Relaxed structures: ZrTiSi4

In ZrTiSi4, every Zr atom was replaced by Hf or Ta. Each began in the structure of ZrTiSi4, and the atoms and the lattice relaxed within its symmetry.

TaTiSi4 (Amm2), held on the lattice of ZrTiSi4, relaxed in PBE (ABINIT):
{"group": "Amm2", "cell": {"a": 3.627, "b": 3.622, "c": 14.251}, "sites": [["Si", "2a", 0, 0, 0.2473], ["Si", "2a", 0, 0, 0.5616], ["Si", "2b", 0.5, 0, 0.446], ["Si", "2b", 0.5, 0, 0.7475], ["Ta", "2a", 0, 0, 0.8908], ["Ti", "2b", 0.5, 0, 0.1068]]}
